Relaxed structures: Nb14VPt

In Nb14VPt, one Nb atom in 28 (site 1 of 5) was replaced by Ti or Mo. All runs used one cell of 32 atoms, in which the atoms and the lattice relaxed.

Nb14VPt (P4/mmm), relaxed in r2SCAN+SOC:
{"group": "P4/mmm", "cell": {"a": 6.533, "c": 6.536}, "sites": [["Nb", "1a", 0, 0, 0], ["Nb", "1c", 0.5, 0.5, 0], ["Nb", "2e", 0, 0.5, 0.5], ["Nb", "2f", 0, 0.5, 0], ["Nb", "8r", 0.2473, 0.2473, 0.2523], ["Pt", "1d", 0.5, 0.5, 0.5], ["V", "1b", 0, 0, 0.5]]}

Nb14VPt (P4/mmm), relaxed in HSE06:
{"group": "P4/mmm", "cell": {"a": 6.507, "c": 6.509}, "sites": [["Nb", "1a", 0, 0, 0], ["Nb", "1c", 0.5, 0.5, 0], ["Nb", "2e", 0, 0.5, 0.5], ["Nb", "2f", 0, 0.5, 0], ["Nb", "8r", 0.2469, 0.2469, 0.2525], ["Pt", "1d", 0.5, 0.5, 0.5], ["V", "1b", 0, 0, 0.5]]}

Nb14VPt (P4/mmm), relaxed in HSE12s:
{"group": "P4/mmm", "cell": {"a": 6.503, "c": 6.509}, "sites": [["Nb", "1a", 0, 0, 0], ["Nb", "1c", 0.5, 0.5, 0], ["Nb", "2e", 0, 0.5, 0.5], ["Nb", "2f", 0, 0.5, 0], ["Nb", "8r", 0.2468, 0.2468, 0.253], ["Pt", "1d", 0.5, 0.5, 0.5], ["V", "1b", 0, 0, 0.5]]}

Ti substituting for Nb (site 1 of 5) in Nb14VPt (P4/mmm), 1 in 28, relaxed in r2SCAN:
{"group": "I4/mmm", "cell": {"a": 9.227, "c": 13.072}, "sites": [["Nb", "2b", 0, 0, 0.5], ["Nb", "4c", 0, 0.5, 0], ["Nb", "8f", 0.25, 0.25, 0.25], ["Nb", "8h", 0.2471, 0.2471, 0], ["Nb", "16n", 0, 0.2465, 0.3742], ["Nb", "16n", 0, 0.2481, 0.1267], ["Pt", "4d", 0, 0.5, 0.25], ["Ti", "2a", 0, 0, 0], ["V", "4e", 0, 0, 0.2462]]}

Ti substituting for Nb (site 1 of 5) in Nb14VPt (P4/mmm), 1 in 28, relaxed in PBEsol:
{"group": "I4/mmm", "cell": {"a": 9.149, "c": 12.955}, "sites": [["Nb", "2b", 0, 0, 0.5], ["Nb", "4c", 0, 0.5, 0], ["Nb", "8f", 0.25, 0.25, 0.25], ["Nb", "8h", 0.2473, 0.2473, 0], ["Nb", "16n", 0, 0.2465, 0.3745], ["Nb", "16n", 0, 0.2478, 0.1265], ["Pt", "4d", 0, 0.5, 0.25], ["Ti", "2a", 0, 0, 0], ["V", "4e", 0, 0, 0.2471]]}

Ti substituting for Nb (site 1 of 5) in Nb14VPt (P4/mmm), 1 in 28, relaxed in r2SCAN+SOC:
{"group": "I4/mmm", "cell": {"a": 9.225, "c": 13.073}, "sites": [["Nb", "2b", 0, 0, 0.5], ["Nb", "4c", 0, 0.5, 0], ["Nb", "8f", 0.25, 0.25, 0.25], ["Nb", "8h", 0.2472, 0.2472, 0], ["Nb", "16n", 0, 0.2465, 0.3741], ["Nb", "16n", 0, 0.2482, 0.1267], ["Pt", "4d", 0, 0.5, 0.25], ["Ti", "2a", 0, 0, 0], ["V", "4e", 0, 0, 0.246]]}

Ti substituting for Nb (site 1 of 5) in Nb14VPt (P4/mmm), 1 in 28, relaxed in HSE06:
{"group": "I4/mmm", "cell": {"a": 9.187, "c": 13.023}, "sites": [["Nb", "2b", 0, 0, 0.5], ["Nb", "4c", 0, 0.5, 0], ["Nb", "8f", 0.25, 0.25, 0.25], ["Nb", "8h", 0.2469, 0.2469, 0], ["Nb", "16n", 0, 0.2458, 0.3737], ["Nb", "16n", 0, 0.2483, 0.1266], ["Pt", "4d", 0, 0.5, 0.25], ["Ti", "2a", 0, 0, 0], ["V", "4e", 0, 0, 0.2429]]}

Ti substituting for Nb (site 1 of 5) in Nb14VPt (P4/mmm), 1 in 28, relaxed in HSE12s:
{"group": "I4/mmm", "cell": {"a": 9.183, "c": 13.025}, "sites": [["Nb", "2b", 0, 0, 0.5], ["Nb", "4c", 0, 0.5, 0], ["Nb", "8f", 0.25, 0.25, 0.25], ["Nb", "8h", 0.2467, 0.2467, 0], ["Nb", "16n", 0, 0.2458, 0.3735], ["Nb", "16n", 0, 0.2483, 0.1269], ["Pt", "4d", 0, 0.5, 0.25], ["Ti", "2a", 0, 0, 0], ["V", "4e", 0, 0, 0.2431]]}

Mo substituting for Nb (site 1 of 5) in Nb14VPt (P4/mmm), 1 in 28, relaxed in r2SCAN:
{"group": "I4/mmm", "cell": {"a": 9.23, "c": 13.044}, "sites": [["Mo", "2a", 0, 0, 0], ["Nb", "2b", 0, 0, 0.5], ["Nb", "4c", 0, 0.5, 0], ["Nb", "8f", 0.25, 0.25, 0.25], ["Nb", "8h", 0.249, 0.249, 0.5], ["Nb", "16n", 0, 0.2438, 0.1245], ["Nb", "16n", 0, 0.2483, 0.3735], ["Pt", "4d", 0, 0.5, 0.25], ["V", "4e", 0, 0, 0.2516]]}

Mo substituting for Nb (site 1 of 5) in Nb14VPt (P4/mmm), 1 in 28, relaxed in PBEsol:
{"group": "I4/mmm", "cell": {"a": 9.151, "c": 12.934}, "sites": [["Mo", "2a", 0, 0, 0], ["Nb", "2b", 0, 0, 0.5], ["Nb", "4c", 0, 0.5, 0], ["Nb", "8f", 0.25, 0.25, 0.25], ["Nb", "8h", 0.2493, 0.2493, 0.5], ["Nb", "16n", 0, 0.2442, 0.1245], ["Nb", "16n", 0, 0.248, 0.3737], ["Pt", "4d", 0, 0.5, 0.25], ["V", "4e", 0, 0, 0.2511]]}

Mo substituting for Nb (site 1 of 5) in Nb14VPt (P4/mmm), 1 in 28, relaxed in r2SCAN+SOC:
{"group": "I4/mmm", "cell": {"a": 9.228, "c": 13.044}, "sites": [["Mo", "2a", 0, 0, 0], ["Nb", "2b", 0, 0, 0.5], ["Nb", "4c", 0, 0.5, 0], ["Nb", "8f", 0.25, 0.25, 0.25], ["Nb", "8h", 0.249, 0.249, 0.5], ["Nb", "16n", 0, 0.2439, 0.1245], ["Nb", "16n", 0, 0.2485, 0.3734], ["Pt", "4d", 0, 0.5, 0.25], ["V", "4e", 0, 0, 0.2516]]}

Mo substituting for Nb (site 1 of 5) in Nb14VPt (P4/mmm), 1 in 28, relaxed in HSE06:
{"group": "I4/mmm", "cell": {"a": 9.192, "c": 12.991}, "sites": [["Mo", "2a", 0, 0, 0], ["Nb", "2b", 0, 0, 0.5], ["Nb", "4c", 0, 0.5, 0], ["Nb", "8f", 0.25, 0.25, 0.25], ["Nb", "8h", 0.2486, 0.2486, 0.5], ["Nb", "16n", 0, 0.2429, 0.1245], ["Nb", "16n", 0, 0.2485, 0.3733], ["Pt", "4d", 0, 0.5, 0.25], ["V", "4e", 0, 0, 0.2527]]}

Mo substituting for Nb (site 1 of 5) in Nb14VPt (P4/mmm), 1 in 28, relaxed in HSE12s:
{"group": "I4/mmm", "cell": {"a": 9.187, "c": 12.991}, "sites": [["Mo", "2a", 0, 0, 0], ["Nb", "2b", 0, 0, 0.5], ["Nb", "4c", 0, 0.5, 0], ["Nb", "8f", 0.25, 0.25, 0.25], ["Nb", "8h", 0.2485, 0.2485, 0.5], ["Nb", "16n", 0, 0.2426, 0.1245], ["Nb", "16n", 0, 0.2485, 0.373], ["Pt", "4d", 0, 0.5, 0.25], ["V", "4e", 0, 0, 0.2526]]}
